Relaxed structures: Mg2Ir3Sb

In Mg2Ir3Sb, every Ir atom was replaced by Cu or Au. Each began in the structure of Mg2Ir3Sb, and the atoms and the lattice relaxed within its symmetry.

Mg2Ir3Sb (P-3m1), relaxed in vdW-DF-cx (VASP):
{"group": "P-3m1", "cell": {"a": 4.442, "c": 5.42}, "sites": [["Ir", "1a", 0, 0, 0], ["Ir", "2d", "1/3", "2/3", 0.6586], ["Mg", "2d", "1/3", "2/3", 0.1509], ["Sb", "1b", 0, 0, 0.5]]}

Mg2Ir3Sb (P-3m1), relaxed in optPBE-vdW (VASP):
{"group": "P-3m1", "cell": {"a": 4.496, "c": 5.477}, "sites": [["Ir", "1a", 0, 0, 0], ["Ir", "2d", "1/3", "2/3", 0.6597], ["Mg", "2d", "1/3", "2/3", 0.1506], ["Sb", "1b", 0, 0, 0.5]]}

Mg2Ir3Sb (P-3m1), relaxed in r2SCAN+SOC (our DFT code):
{"group": "P-3m1", "cell": {"a": 4.436, "c": 5.421}, "sites": [["Ir", "1a", 0, 0, 0], ["Ir", "2d", "1/3", "2/3", 0.6581], ["Mg", "2d", "1/3", "2/3", 0.1502], ["Sb", "1b", 0, 0, 0.5]]}

Mg2Ir3Sb (P-3m1), relaxed in HSE06 (our DFT code):
{"group": "P-3m1", "cell": {"a": 4.416, "c": 5.397}, "sites": [["Ir", "1a", 0, 0, 0], ["Ir", "2d", "1/3", "2/3", 0.6581], ["Mg", "2d", "1/3", "2/3", 0.151], ["Sb", "1b", 0, 0, 0.5]]}

Mg2Ir3Sb (P-3m1), relaxed in HISS+SOC (our DFT code):
{"group": "P-3m1", "cell": {"a": 4.398, "c": 5.376}, "sites": [["Ir", "1a", 0, 0, 0], ["Ir", "2d", "1/3", "2/3", 0.6585], ["Mg", "2d", "1/3", "2/3", 0.1516], ["Sb", "1b", 0, 0, 0.5]]}

Mg2Cu3Sb (P-3m1), unstable to distortion according to a learned potential, relaxed in PBEsol (our DFT code):
{"group": "P-3m1", "cell": {"a": 4.412, "c": 5.677}, "sites": [["Cu", "1a", 0, 0, 0], ["Cu", "2d", "1/3", "2/3", 0.6894], ["Mg", "2d", "1/3", "2/3", 0.1583], ["Sb", "1b", 0, 0, 0.5]]}

Mg2Cu3Sb (P-3m1), unstable to distortion according to a learned potential, relaxed in optPBE-vdW (VASP):
{"group": "P-3m1", "cell": {"a": 4.447, "c": 5.975}, "sites": [["Cu", "1a", 0, 0, 0], ["Cu", "2d", "1/3", "2/3", 0.7082], ["Mg", "2d", "1/3", "2/3", 0.1584], ["Sb", "1b", 0, 0, 0.5]]}

Mg2Cu3Sb (P-3m1), unstable to distortion according to a learned potential, relaxed in r2SCAN+SOC (our DFT code):
{"group": "P-3m1", "cell": {"a": 4.39, "c": 5.826}, "sites": [["Cu", "1a", 0, 0, 0], ["Cu", "2d", "1/3", "2/3", 0.6982], ["Mg", "2d", "1/3", "2/3", 0.1558], ["Sb", "1b", 0, 0, 0.5]]}

Mg2Cu3Sb (P-3m1), unstable to distortion according to a learned potential, relaxed in HSE06 (our DFT code):
{"group": "P-3m1", "cell": {"a": 4.457, "c": 5.805}, "sites": [["Cu", "1a", 0, 0, 0], ["Cu", "2d", "1/3", "2/3", 0.6918], ["Mg", "2d", "1/3", "2/3", 0.157], ["Sb", "1b", 0, 0, 0.5]]}

Mg2Cu3Sb (P-3m1), unstable to distortion according to a learned potential, relaxed in HISS+SOC (our DFT code):
{"group": "P-3m1", "cell": {"a": 4.447, "c": 5.811}, "sites": [["Cu", "1a", 0, 0, 0], ["Cu", "2d", "1/3", "2/3", 0.691], ["Mg", "2d", "1/3", "2/3", 0.1566], ["Sb", "1b", 0, 0, 0.5]]}

Mg2Au3Sb (P-3m1), relaxed in PBEsol (our DFT code):
{"group": "P-3m1", "cell": {"a": 4.595, "c": 6.225}, "sites": [["Au", "1a", 0, 0, 0], ["Au", "2d", "1/3", "2/3", 0.7175], ["Mg", "2d", "1/3", "2/3", 0.1653], ["Sb", "1b", 0, 0, 0.5]]}

Mg2Au3Sb (P-3m1), relaxed in vdW-DF-cx (VASP):
{"group": "P-3m1", "cell": {"a": 4.606, "c": 6.251}, "sites": [["Au", "1a", 0, 0, 0], ["Au", "2d", "1/3", "2/3", 0.7185], ["Mg", "2d", "1/3", "2/3", 0.1658], ["Sb", "1b", 0, 0, 0.5]]}

Mg2Au3Sb (P-3m1), relaxed in optPBE-vdW (VASP):
{"group": "P-3m1", "cell": {"a": 4.63, "c": 6.53}, "sites": [["Au", "1a", 0, 0, 0], ["Au", "2d", "1/3", "2/3", 0.7241], ["Mg", "2d", "1/3", "2/3", 0.1597], ["Sb", "1b", 0, 0, 0.5]]}

Mg2Au3Sb (P-3m1), relaxed in r2SCAN+SOC (our DFT code):
{"group": "P-3m1", "cell": {"a": 4.566, "c": 6.423}, "sites": [["Au", "1a", 0, 0, 0], ["Au", "2d", "1/3", "2/3", 0.7243], ["Mg", "2d", "1/3", "2/3", 0.1588], ["Sb", "1b", 0, 0, 0.5]]}

Mg2Au3Sb (P-3m1), relaxed in HSE06 (our DFT code):
{"group": "P-3m1", "cell": {"a": 4.666, "c": 6.164}, "sites": [["Au", "1a", 0, 0, 0], ["Au", "2d", "1/3", "2/3", 0.7164], ["Mg", "2d", "1/3", "2/3", 0.1682], ["Sb", "1b", 0, 0, 0.5]]}

Mg2Au3Sb (P-3m1), relaxed in HISS+SOC (our DFT code):
{"group": "P-3m1", "cell": {"a": 4.638, "c": 6.176}, "sites": [["Au", "1a", 0, 0, 0], ["Au", "2d", "1/3", "2/3", 0.7164], ["Mg", "2d", "1/3", "2/3", 0.1664], ["Sb", "1b", 0, 0, 0.5]]}

Mg2Au3Sb (P-3m1), held on the lattice of Mg2Ir3Sb, relaxed in r2SCAN (our DFT code):
{"group": "P-3m1", "cell": {"a": 4.434, "c": 5.416}, "sites": [["Au", "1a", 0, 0, 0], ["Au", "2d", "1/3", "2/3", 0.7044], ["Mg", "2d", "1/3", "2/3", 0.1816], ["Sb", "1b", 0, 0, 0.5]]}

Mg2Au3Sb (P-3m1), held on the lattice of Mg2Ir3Sb, relaxed in PBEsol (our DFT code):
{"group": "P-3m1", "cell": {"a": 4.426, "c": 5.402}, "sites": [["Au", "1a", 0, 0, 0], ["Au", "2d", "1/3", "2/3", 0.7019], ["Mg", "2d", "1/3", "2/3", 0.1806], ["Sb", "1b", 0, 0, 0.5]]}

Mg2Au3Sb (P-3m1), held on the lattice of Mg2Ir3Sb, relaxed in optPBE-vdW (VASP):
{"group": "P-3m1", "cell": {"a": 4.496, "c": 5.477}, "sites": [["Au", "1a", 0, 0, 0], ["Au", "2d", "1/3", "2/3", 0.7064], ["Mg", "2d", "1/3", "2/3", 0.183], ["Sb", "1b", 0, 0, 0.5]]}

Mg2Au3Sb (P-3m1), held on the lattice of Mg2Ir3Sb, relaxed in r2SCAN+SOC (our DFT code):
{"group": "P-3m1", "cell": {"a": 4.436, "c": 5.421}, "sites": [["Au", "1a", 0, 0, 0], ["Au", "2d", "1/3", "2/3", 0.7042], ["Mg", "2d", "1/3", "2/3", 0.1811], ["Sb", "1b", 0, 0, 0.5]]}

Mg2Au3Sb (P-3m1), held on the lattice of Mg2Ir3Sb, relaxed in HSE06 (our DFT code):
{"group": "P-3m1", "cell": {"a": 4.416, "c": 5.397}, "sites": [["Au", "1a", 0, 0, 0], ["Au", "2d", "1/3", "2/3", 0.7013], ["Mg", "2d", "1/3", "2/3", 0.1798], ["Sb", "1b", 0, 0, 0.5]]}

Mg2Au3Sb (P-3m1), held on the lattice of Mg2Ir3Sb, relaxed in HISS+SOC (our DFT code):
{"group": "P-3m1", "cell": {"a": 4.399, "c": 5.375}, "sites": [["Au", "1a", 0, 0, 0], ["Au", "2d", "1/3", "2/3", 0.6998], ["Mg", "2d", "1/3", "2/3", 0.1787], ["Sb", "1b", 0, 0, 0.5]]}
